Computed properties of YGeSbTe4 (I-4m2)

This crystal was derived from ScGeSbTe4 (I-4m2; itself made from GeSb2Te4 by substitution) by replacing Sc by Ga, then replacing Ga by In, then replacing In by Y.

How was it computed?
The geometry is from PBEsol (VASP, 500 eV cutoff) under symmetry constraints. Values from the machine-learned potential SevenNet-0 and r2SCAN (our DFT code) follow a separate relaxation.

Computing times, on virtual CPUs of a shared Intel Xeon (Granite Rapids) server
Method | k-points | One run
PBEsol (VASP) | 9×9×9 | not given
r2SCAN (our DFT code) | 9×9×9 | 2.2 min on 2 CPUs
SevenNet-0 | n/a | under 1 s on 1 CPU
One run is the wall time to compute the 7-atom cell from scratch, at fixed geometry with those k-points, plus any analysis of its bands, orbitals and charges, which differs between methods.

A machine-learned potential finds that this structure, once disturbed, distorts and gains at least 18 meV per atom.

Where are the atoms?
data_YGeSbTe4
_symmetry_space_group_name_H-M 'I-4m2'
_symmetry_Int_Tables_number 119
_cell_length_a 6.039
_cell_length_b 6.039
_cell_length_c 11.982
_cell_angle_alpha 90
_cell_angle_beta 90
_cell_angle_gamma 90
loop_
_atom_site_label
_atom_site_fract_x
_atom_site_fract_y
_atom_site_fract_z
Y1 0 0 0.5
Ge1 0 0 0
Sb1 0.5 0 0.25
Te1 0 0.5 0.0048
Te2 0 0 0.2479

Y has 6 Te at 3.02 Å; Ge has 6 Te at 2.97 to 3.02 Å; Sb has 6 Te at 3.02 to 3.05 Å.

What does the calculation predict?
Formation energy (eV/atom): PBEsol gives −0.459, SevenNet-0 gives −0.486, r2SCAN gives −0.537
Volume per atom (Å³): PBEsol gives 31.21, SevenNet-0 gives 32.90, r2SCAN gives 32.48

It has no band gap in PBEsol.

What is known of its stability?
At 0 K, SevenNet-0 finds it unstable, with imaginary vibration at the zone centre (down to 78i cm⁻¹).